Relaxed structures: Ge2SiN4

In Ge2SiN4, one Ge atom in 8 was replaced by Ga or In. All runs used one cell of 28 atoms, in which the atoms and the lattice relaxed.

Ge2SiN4 (I41/amd), relaxed in r2SCAN (VASP):
{"group": "I4_1/amd", "origin": 2, "cell": {"a": 5.701, "c": 8.06}, "sites": [["Ge", "8d", 0, 0, 0.5], ["N", "16h", 0, 0.0071, 0.2535], ["Si", "4a", 0, 0.25, 0.875]]}

Ge2SiN4 (I41/amd), relaxed in PBEsol (VASP):
{"group": "I4_1/amd", "origin": 2, "cell": {"a": 5.708, "c": 8.071}, "sites": [["Ge", "8d", 0, 0, 0.5], ["N", "16h", 0, 0.0073, 0.2536], ["Si", "4a", 0, 0.25, 0.875]]}

Ga substituting for Ge in Ge2SiN4 (I41/amd), 1 in 8, spin-polarized, relaxed in r2SCAN (VASP):
{"group": "P2/m", "cell": {"a": 5.688, "b": 5.727, "c": 8.082, "beta": 90.4}, "sites": [["Ga", "1c", 0, 0, 0.5], ["Ge", "1b", 0, 0.5, 0], ["Ge", "1e", 0.5, 0.5, 0], ["Ge", "1g", 0.5, 0, 0.5], ["Ge", "4o", 0.2477, 0.2495, 0.7496], ["N", "2m", 0.0074, 0, 0.7526], ["N", "2m", 0.4919, 0, 0.7465], ["N", "2n", 0.0056, 0.5, 0.7534], ["N", "2n", 0.4918, 0.5, 0.7555], ["N", "4o", 0.2506, 0.2578, 0.9964], ["N", "4o", 0.2558, 0.2476, 0.5038], ["Si", "2m", 0.2497, 0, 0.1239], ["Si", "2n", 0.2538, 0.5, 0.3753]]}

Ga substituting for Ge in Ge2SiN4 (I41/amd), 1 in 8, spin-polarized, relaxed in PBEsol (VASP):
{"group": "P2/m", "cell": {"a": 5.692, "b": 5.735, "c": 8.093, "beta": 90.38}, "sites": [["Ga", "1c", 0, 0, 0.5], ["Ge", "1b", 0, 0.5, 0], ["Ge", "1e", 0.5, 0.5, 0], ["Ge", "1g", 0.5, 0, 0.5], ["Ge", "4o", 0.2474, 0.2493, 0.7497], ["N", "2m", 0.0075, 0, 0.7522], ["N", "2m", 0.4915, 0, 0.7463], ["N", "2n", 0.0057, 0.5, 0.7536], ["N", "2n", 0.4913, 0.5, 0.7556], ["N", "4o", 0.2507, 0.2579, 0.9963], ["N", "4o", 0.2556, 0.2473, 0.5038], ["Si", "2m", 0.2497, 0, 0.124], ["Si", "2n", 0.2539, 0.5, 0.3752]]}

In substituting for Ge in Ge2SiN4 (I41/amd), 1 in 8, relaxed in r2SCAN (VASP):
{"group": "P2/m", "cell": {"a": 5.745, "b": 5.768, "c": 8.153, "beta": 90.12}, "sites": [["Ge", "1b", 0, 0.5, 0], ["Ge", "1e", 0.5, 0.5, 0], ["Ge", "1g", 0.5, 0, 0.5], ["Ge", "4o", 0.2517, 0.2509, 0.7535], ["In", "1c", 0, 0, 0.5], ["N", "2m", 0.0127, 0, 0.7657], ["N", "2m", 0.4936, 0, 0.7472], ["N", "2n", 0.0053, 0.5, 0.7532], ["N", "2n", 0.4919, 0.5, 0.7589], ["N", "4o", 0.2523, 0.2598, 0.9966], ["N", "4o", 0.2685, 0.2558, 0.5058], ["Si", "2m", 0.2489, 0, 0.1205], ["Si", "2n", 0.2579, 0.5, 0.3736]]}

In substituting for Ge in Ge2SiN4 (I41/amd), 1 in 8, relaxed in PBEsol (VASP):
{"group": "P2/m", "cell": {"a": 5.75, "b": 5.775, "c": 8.161, "beta": 90.14}, "sites": [["Ge", "1b", 0, 0.5, 0], ["Ge", "1e", 0.5, 0.5, 0], ["Ge", "1g", 0.5, 0, 0.5], ["Ge", "4o", 0.2518, 0.2509, 0.7534], ["In", "1c", 0, 0, 0.5], ["N", "2m", 0.0132, 0, 0.7656], ["N", "2m", 0.4934, 0, 0.7471], ["N", "2n", 0.0055, 0.5, 0.7533], ["N", "2n", 0.4918, 0.5, 0.759], ["N", "4o", 0.2523, 0.26, 0.9966], ["N", "4o", 0.2685, 0.2555, 0.5061], ["Si", "2m", 0.2492, 0, 0.1205], ["Si", "2n", 0.2576, 0.5, 0.3734]]}
